Relaxed structures: MgAgSb

In MgAgSb, one Ag atom in 8 (9-fold site) was replaced by Cd or Au. All runs used one cell of 24 atoms, in which the atoms and the lattice relaxed.

MgAgSb (I-4c2), relaxed in r2SCAN (our DFT code):
{"group": "I-4c2", "cell": {"a": 9.222, "c": 12.649}, "sites": [["Ag", "4a", 0, 0, 0.25], ["Ag", "4b", 0, 0, 0], ["Ag", "8e", 0.22, 0.22, 0.75], ["Mg", "16i", 0.0275, 0.2808, 0.3867], ["Sb", "16i", 0.0265, 0.2661, 0.1168]]}

MgAgSb (I-4c2), relaxed in HSE06 (VASP):
{"group": "I-4c2", "cell": {"a": 9.204, "c": 12.727}, "sites": [["Ag", "4a", 0, 0, 0.25], ["Ag", "4b", 0, 0, 0], ["Ag", "8e", 0.2238, 0.2238, 0.75], ["Mg", "16i", 0.0243, 0.2832, 0.389], ["Sb", "16i", 0.0237, 0.2655, 0.1171]]}

MgAgSb (I-4c2), relaxed in revM06 (VASP):
{"group": "I-4c2", "cell": {"a": 9.225, "c": 12.695}, "sites": [["Ag", "4a", 0, 0, 0.25], ["Ag", "4b", 0, 0, 0], ["Ag", "8e", 0.2232, 0.2232, 0.75], ["Mg", "16i", 0.0259, 0.2888, 0.3908], ["Sb", "16i", 0.0251, 0.2661, 0.1167]]}

Au substituting for Ag (9-fold site) in MgAgSb (I-4c2), 1 in 8, relaxed in r2SCAN (our DFT code):
24
Lattice="-4.6519 4.6662 6.3796 4.6662 -4.6519 6.3796 4.5077 4.5077 -6.3693" pbc="T T T"
Mg 4.4 2.053 -1.369
Sb 2.125 4.338 -1.374
Ag 4.496 4.498 0.251
Mg 6.689 -0.288 1.343
Mg 2.461 0.115 1.379
Sb 0.176 2.39 1.385
Sb -0.343 6.821 1.395
Sb 4.76 1.961 1.56
Mg 1.882 4.847 1.567
Au 1.995 -1.988 3.19
Ag -0.042 0.049 3.19
Ag -2.036 2.043 3.19
Ag 2.436 2.438 3.17
Mg 4.334 -2.019 4.823
Sb -2.098 4.421 4.83
Sb 2.049 4.758 4.778
Mg 4.813 1.874 4.863
Sb 2.36 0.206 4.995
Mg 0.151 2.492 5.047
Mg 2.656 -0.284 7.907
Sb -0.229 2.48 7.991
Ag 0.097 -0.075 9.569
Ag 2.091 2.093 9.6
Ag 0.031 0.033 12.518

Au substituting for Ag (9-fold site) in MgAgSb (I-4c2), 1 in 8, relaxed in HSE06 (VASP):
24
Lattice="-4.6481 4.6654 6.3848 4.6654 -4.6481 6.3848 4.5073 4.5073 -6.3724" pbc="T T T"
Mg 4.423 2.023 -1.361
Sb 2.118 4.362 -1.385
Ag 4.495 4.5 0.219
Mg 6.647 -0.264 1.33
Mg 2.493 0.093 1.374
Sb 0.154 2.397 1.398
Sb -0.316 6.822 1.415
Mg 1.873 4.823 1.545
Sb 4.738 1.971 1.554
Au 2.024 -2.015 3.192
Ag -0.042 0.051 3.192
Ag -2.071 2.08 3.192
Ag 2.409 2.414 3.172
Sb -2.103 4.443 4.843
Sb 2.073 4.745 4.778
Mg 4.358 -2.005 4.852
Mg 4.789 1.856 4.9
Sb 2.359 0.184 4.982
Mg 0.132 2.534 5.068
Mg 2.678 -0.256 7.882
Sb -0.212 2.46 8.004
Ag 0.115 -0.089 9.577
Ag 2.12 2.124 9.61
Ag 0.034 0.038 12.564

Au substituting for Ag (9-fold site) in MgAgSb (I-4c2), 1 in 8, relaxed in revM06 (VASP):
24
Lattice="-4.667 4.6877 6.3708 4.6877 -4.667 6.3708 4.4986 4.4986 -6.3559" pbc="T T T"
Sb 2.093 4.359 -1.368
Mg 4.433 1.968 -1.334
Ag 4.477 4.483 0.218
Mg 6.614 -0.293 1.293
Mg 2.541 0.076 1.349
Sb 0.15 2.416 1.383
Sb -0.349 6.834 1.405
Sb 4.75 1.943 1.548
Mg 1.814 4.854 1.53
Au 2.021 -2.011 3.185
Ag -0.045 0.055 3.185
Ag -2.074 2.085 3.185
Ag 2.404 2.41 3.153
Sb -2.101 4.447 4.838
Sb 2.069 4.755 4.761
Mg 4.343 -1.972 4.856
Mg 4.808 1.8 4.911
Sb 2.363 0.191 4.98
Mg 0.135 2.583 5.092
Mg 2.73 -0.278 7.845
Sb -0.226 2.461 7.996
Ag 0.13 -0.099 9.556
Ag 2.12 2.125 9.603
Ag 0.046 0.052 12.538
